Relaxed structures: Li2FeP2S6

The amount of Te in Li2FeP2S6 was varied, by putting it in place of one S atom in cells of 33 and 11 atoms. In each cell the atoms and the lattice relaxed.

Li2FeP2S6 (P312), spin-polarized, relaxed in PBEsol (VASP):
{"group": "P312", "cell": {"a": 5.929, "c": 6.465}, "sites": [["Fe", "1b", 0, 0, 0.5], ["Li", "1c", "1/3", "2/3", 0], ["Li", "1d", "1/3", "2/3", 0.5], ["P", "2i", "2/3", "1/3", 0.3293], ["S", "6l", 0.3243, 0.0072, 0.743]]}

Te substituting for S in Li2FeP2S6 (P312), 5.56% Te, spin-polarized, relaxed in PBEsol (VASP):
33
Lattice="-3.0029 5.2424 -6.6014 5.9966 0.0734 -6.5394 -3.0009 -5.0914 -6.4837" pbc="T T T"
Fe 0.041 0.21 -16.471
S -1.986 0.163 -14.805
S 0.872 1.887 -14.811
Te 0.818 -1.36 -14.481
S 1.953 3.645 -11.472
S 2.085 -3.354 -11.386
S -1.016 -1.547 -11.387
S 1.959 0.077 -11.403
S -0.928 1.764 -11.423
S -4.052 0.059 -11.349
P -0.026 3.542 -10.975
P 3.014 -1.609 -10.912
P -2.976 -1.614 -10.845
Fe 0.046 0.197 -9.867
Li 2.948 1.811 -9.889
Li 0.039 -3.308 -9.813
Li -2.999 1.823 -9.807
P -0.033 3.571 -8.763
P 2.993 -1.579 -8.704
P -2.867 -1.626 -8.627
S 1.019 -1.494 -8.255
S 0.883 1.803 -8.283
S -2.01 3.638 -8.264
S -1.948 -3.4 -8.247
S -1.808 0.073 -8.231
S 4.056 0.115 -8.247
Li -2.976 1.776 -6.6
Li 0.009 -3.344 -6.523
Li 2.863 1.548 -6.448
S -0.985 -1.593 -4.8
S 1.895 -0.042 -4.824
S -0.915 1.726 -4.837
Fe -0.085 0.034 -3.241

Te substituting for S in Li2FeP2S6 (P312), 16.7% Te, spin-polarized, relaxed in PBEsol (VASP):
11
Lattice="3.074 -5.2153 0.1904 3.0896 5.2218 -0.0836 0.1184 -0.1756 6.6378" pbc="T T T"
S 2.261 -3.564 1.83
S 5.164 -1.712 1.813
S 2.089 -0.144 1.893
P 3.171 -1.814 2.34
Fe 6.112 -0.089 3.298
Li 3.18 1.67 3.253
P 3.298 -1.807 4.554
S 4.336 -0.063 4.918
S 4.167 -3.599 4.954
Te 0.99 -1.611 5.259
Li 2.907 1.282 6.63
